Relaxed structures: BaSiF6

Films of BaSiF6 with (11-20) faces were cut to different thicknesses. Each has the bulk's composition, and bare surfaces. The in-plane lattice was held at the bulk's, and all atoms relaxed.

The (11-20) surface of BaSiF6 (R-3m), 3.6 Å film, relaxed in HSE06:
8
Lattice="4.7978 0.0084 0 -1.3889 6.1234 0 0 0 15.3806" pbc="T T F"
F 3.35 0.743 6.515
F 0.059 5.389 6.515
Si 2.399 0.004 7.69
F 1.414 1.439 7.69
Ba -0.694 3.062 7.69
F 1.995 4.693 7.69
F 3.35 0.743 8.865
F 0.059 5.389 8.865

The (11-20) surface of BaSiF6 (R-3m), 3.6 Å film, relaxed in PBEsol:
8
Lattice="4.7557 0 0 -1.3873 6.0589 0 0 0 15.3806" pbc="T T F"
F 3.348 0.724 6.508
F 0.02 5.335 6.508
Si 2.378 0 7.69
F 1.417 1.466 7.69
Ba -0.694 3.029 7.69
F 1.952 4.593 7.69
F 3.348 0.724 8.873
F 0.02 5.335 8.873

The (11-20) surface of BaSiF6 (R-3m), 3.6 Å film, relaxed in r2SCAN:
8
Lattice="4.7632 0.0142 0 -1.3714 6.0868 0 0 0 15.3806" pbc="T T F"
F 3.363 0.706 6.514
F 0.029 5.395 6.514
Si 2.382 0.007 7.69
F 1.452 1.484 7.69
Ba -0.686 3.043 7.69
F 1.94 4.617 7.69
F 3.363 0.706 8.866
F 0.029 5.395 8.866

The (11-20) surface of BaSiF6 (R-3m), 7.2 Å film, relaxed in HSE06:
16
Lattice="4.7978 0.0084 0 -1.3889 6.1234 0 0 0 18.9799" pbc="T T F"
F 3.433 0.668 6.471
F -0.024 5.464 6.471
Si 2.399 0.004 7.582
F 1.57 1.504 7.623
F 1.839 4.628 7.623
Ba -0.694 3.062 7.822
F 3.434 0.592 8.831
F -0.026 5.539 8.831
F 0.669 2.478 10.149
F 2.74 3.654 10.149
Ba 0 0 11.158
F 2.533 1.566 11.357
Si 1.704 3.066 11.398
F 0.876 4.566 11.357
F 0.67 2.403 12.509
F 2.738 3.729 12.509

The (11-20) surface of BaSiF6 (R-3m), 7.2 Å film, relaxed in PBEsol:
16
Lattice="4.7557 0 0 -1.3873 6.0589 0 0 0 18.9799" pbc="T T F"
F 3.424 0.662 6.478
F -0.056 5.397 6.478
Si 2.378 0 7.593
F 1.558 1.516 7.636
F 1.811 4.543 7.636
Ba -0.694 3.029 7.837
F 3.423 0.583 8.852
F -0.055 5.476 8.852
F 0.639 2.447 10.128
F 2.729 3.612 10.128
Ba 0 0 11.143
F 2.504 1.513 11.344
F 0.864 4.546 11.344
Si 1.684 3.029 11.387
F 0.638 2.368 12.502
F 2.73 3.691 12.502

The (11-20) surface of BaSiF6 (R-3m), 7.2 Å film, relaxed in r2SCAN:
16
Lattice="4.7632 0.0142 0 -1.3714 6.0868 0 0 0 18.9799" pbc="T T F"
F 3.428 0.652 6.489
F -0.036 5.449 6.489
Si 2.382 0.007 7.604
F 1.573 1.521 7.643
F 1.818 4.58 7.643
Ba -0.686 3.043 7.819
F 3.425 0.582 8.853
F -0.034 5.519 8.853
F 0.652 2.476 10.127
F 2.74 3.625 10.127
Ba 0 0 11.161
F 2.504 1.537 11.337
F 0.888 4.564 11.337
Si 1.696 3.05 11.376
F 0.65 2.406 12.491
F 2.742 3.695 12.491

The (11-20) surface of BaSiF6 (R-3m), 10.8 Å film, relaxed in HSE06:
24
Lattice="4.7978 0.0084 0 -1.3889 6.1234 0 0 0 22.5792" pbc="T T F"
F 3.431 0.662 6.474
F -0.022 5.47 6.474
Si 2.399 0.004 7.6
F 1.573 1.51 7.625
F 1.836 4.622 7.625
Ba -0.694 3.062 7.751
F 3.437 0.593 8.834
F -0.028 5.539 8.834
F 0.621 2.527 10.107
F 2.788 3.605 10.107
Ba 0 0 11.29
F 2.413 1.534 11.29
Si 1.704 3.066 11.29
F 0.996 4.598 11.29
F 0.621 2.527 12.472
F 2.788 3.605 12.472
F 3.437 0.593 13.745
F -0.028 5.539 13.745
Ba -0.694 3.062 14.829
Si 2.399 0.004 14.98
F 1.573 1.51 14.954
F 1.836 4.622 14.954
F 3.431 0.662 16.105
F -0.022 5.47 16.105

The (11-20) surface of BaSiF6 (R-3m), 10.8 Å film, relaxed in PBEsol:
24
Lattice="4.7557 0 0 -1.3873 6.0589 0 0 0 22.5792" pbc="T T F"
F 3.422 0.655 6.497
F -0.053 5.403 6.497
Si 2.378 0 7.628
F 1.561 1.523 7.653
F 1.808 4.536 7.653
Ba -0.694 3.029 7.78
F 3.426 0.584 8.871
F -0.057 5.475 8.871
F 0.594 2.485 10.101
F 2.774 3.574 10.101
Ba 0 0 11.29
F 2.396 1.489 11.29
Si 1.684 3.029 11.29
F 0.972 4.57 11.29
F 0.594 2.485 12.478
F 2.774 3.574 12.478
F 3.426 0.584 13.708
F -0.057 5.475 13.708
Ba -0.694 3.029 14.799
F 1.561 1.523 14.927
F 1.808 4.536 14.927
Si 2.378 0 14.952
F 3.422 0.655 16.082
F -0.053 5.403 16.082

The (11-20) surface of BaSiF6 (R-3m), 10.8 Å film, relaxed in r2SCAN:
24
Lattice="4.7632 0.0142 0 -1.3714 6.0868 0 0 0 22.5792" pbc="T T F"
F 3.426 0.646 6.509
F -0.034 5.455 6.509
Si 2.382 0.007 7.637
F 1.577 1.527 7.662
F 1.815 4.574 7.662
Ba -0.686 3.043 7.77
F 3.428 0.582 8.873
F -0.036 5.518 8.873
F 0.61 2.512 10.105
F 2.782 3.589 10.105
Ba 0 0 11.29
F 2.405 1.517 11.29
Si 1.696 3.05 11.29
F 0.987 4.584 11.29
F 0.61 2.512 12.474
F 2.782 3.589 12.474
F 3.428 0.582 13.707
F -0.036 5.518 13.707
Ba -0.686 3.043 14.809
Si 2.382 0.007 14.942
F 1.577 1.527 14.918
F 1.815 4.574 14.918
F 3.426 0.646 16.07
F -0.034 5.455 16.07

The (11-20) surface of BaSiF6 (R-3m), 14.4 Å film, relaxed in HSE06:
32
Lattice="4.7978 0.0084 0 -1.3889 6.1234 0 0 0 26.1784" pbc="T T F"
F 3.431 0.664 6.457
F -0.022 5.468 6.457
Si 2.399 0.004 7.58
F 1.571 1.508 7.61
F 1.838 4.623 7.61
Ba -0.694 3.062 7.751
F 3.436 0.594 8.817
F -0.027 5.538 8.817
F 0.622 2.53 10.108
F 2.787 3.602 10.108
Ba 0 0 11.236
F 2.411 1.53 11.29
Si 1.704 3.066 11.303
F 0.998 4.601 11.29
F 0.619 2.528 12.476
F 2.79 3.604 12.476
F 3.485 0.542 13.703
F -0.076 5.59 13.703
Si 2.399 0.004 14.876
F 1.693 1.54 14.888
Ba -0.694 3.062 14.943
F 1.716 4.592 14.888
F 3.481 0.54 16.071
F -0.072 5.592 16.071
F 0.668 2.476 17.361
F 2.741 3.656 17.361
Ba 0 0 18.428
F 2.532 1.562 18.568
Si 1.704 3.066 18.598
F 0.877 4.57 18.568
F 0.673 2.406 19.721
F 2.736 3.725 19.721

The (11-20) surface of BaSiF6 (R-3m), 14.4 Å film, relaxed in PBEsol:
32
Lattice="4.7557 0 0 -1.3873 6.0589 0 0 0 26.1784" pbc="T T F"
F 3.42 0.659 6.493
F -0.052 5.399 6.493
Si 2.378 0 7.62
F 1.556 1.519 7.65
F 1.813 4.54 7.65
Ba -0.694 3.029 7.793
F 3.423 0.587 8.866
F -0.055 5.472 8.866
F 0.596 2.488 10.116
F 2.772 3.571 10.116
Ba 0 0 11.25
F 2.394 1.485 11.304
Si 1.684 3.029 11.318
F 0.974 4.574 11.304
F 0.592 2.486 12.496
F 2.777 3.573 12.496
F 3.47 0.544 13.683
F -0.102 5.515 13.683
Si 2.378 0 14.861
F 1.668 1.545 14.874
Ba -0.694 3.029 14.929
F 1.7 4.514 14.874
F 3.466 0.541 16.063
F -0.098 5.518 16.063
F 0.639 2.443 17.312
F 2.73 3.616 17.312
Ba 0 0 18.385
F 2.506 1.51 18.528
F 0.862 4.549 18.528
Si 1.684 3.029 18.559
F 0.642 2.37 19.686
F 2.726 3.689 19.686

The (11-20) surface of BaSiF6 (R-3m), 14.4 Å film, relaxed in r2SCAN:
32
Lattice="4.7632 0.0142 0 -1.3714 6.0868 0 0 0 26.1784" pbc="T T F"
F 3.425 0.649 6.504
F -0.034 5.452 6.504
Si 2.382 0.007 7.629
F 1.574 1.525 7.658
F 1.818 4.576 7.658
Ba -0.686 3.043 7.782
F 3.426 0.584 8.867
F -0.034 5.516 8.867
F 0.612 2.516 10.118
F 2.78 3.585 10.118
Ba 0 0 11.254
F 2.403 1.513 11.304
Si 1.696 3.05 11.315
F 0.988 4.588 11.304
F 0.608 2.512 12.491
F 2.784 3.589 12.491
F 3.469 0.545 13.688
F -0.078 5.556 13.688
Si 2.382 0.007 14.863
F 1.674 1.544 14.874
Ba -0.686 3.043 14.924
F 1.718 4.557 14.874
F 3.465 0.542 16.06
F -0.074 5.559 16.06
F 0.651 2.473 17.311
F 2.74 3.628 17.311
Ba 0 0 18.396
F 2.504 1.533 18.52
Si 1.696 3.05 18.549
F 0.888 4.568 18.52
F 0.652 2.409 19.674
F 2.74 3.692 19.674
